Trigonal MnMoP2 from first principles

MnMoP2 was derived from MnVP2 (P-3m1; itself made from CrAs by substitution) by replacing V by Mo.

How was it computed?
We optimised the atoms and lattice with plane-wave PBEsol in VASP, keeping the symmetry. We then ran r2SCAN (VASP) on the result. For comparison we relaxed it with the machine-learned potential PET-OMat-S.

Computing times, on virtual CPUs of a shared server
Method | k-points | One run
PBEsol (VASP) | 15×15×7 | 4.3 min on 2 CPUs
r2SCAN (VASP) | 15×15×7 | 21 min on 2 CPUs
PET-OMat-S | n/a | under 1 s on 1 CPU
One run is the wall time to compute the 4-atom cell from scratch, at fixed geometry with those k-points, plus any analysis of its bands, orbitals and charges, which differs between methods.

A machine-learned potential finds that this structure, once disturbed, distorts and gains at least 39 meV per atom. The density of states is a broadened average over interpolated bands, and can be 20% or more from the value at the Fermi level itself. The formation energy's elemental references include antiferromagnetic fcc Mn and orthorhombic P. The Fermi velocity is from interpolated bands, which at times puts it 10 to 20% too low. The spins were started parallel, and another order may lie lower.

Where are the atoms?
data_MnMoP2
_symmetry_space_group_name_H-M 'P-3m1'
_symmetry_Int_Tables_number 164
_cell_length_a 3.189
_cell_length_b 3.189
_cell_length_c 5.939
_cell_angle_alpha 90
_cell_angle_beta 90
_cell_angle_gamma 120
loop_
_atom_site_label
_atom_site_fract_x
_atom_site_fract_y
_atom_site_fract_z
P1 0.3333 0.6667 0.2281
Mo1 0 0 0.5
Mn1 0 0 0

What is known of its stability?
At 0 K, PET-OMat-S finds it unstable, with imaginary vibration in a supercell of 16 atoms (down to 124i cm⁻¹).

What does the calculation predict?
Property | PBEsol | PET-OMat-S | r2SCAN
Formation energy (eV/atom) | −0.653 | −0.561 | n/a
Spin moment per atom (μB) | 0.35 | n/a | 0.51
Volume per atom (Å³) | 13.08 | 13.56 | n/a
Bulk modulus (GPa) | n/a | 165 | n/a
Density of states at E_F (states/eV per atom) | 0.48 | n/a | 0.46
Mean Fermi velocity (10⁵ m/s) | 3.9 | n/a | 4.2

It has no band gap in PBEsol, and the states at the Fermi level are mainly Mn d and Mo d.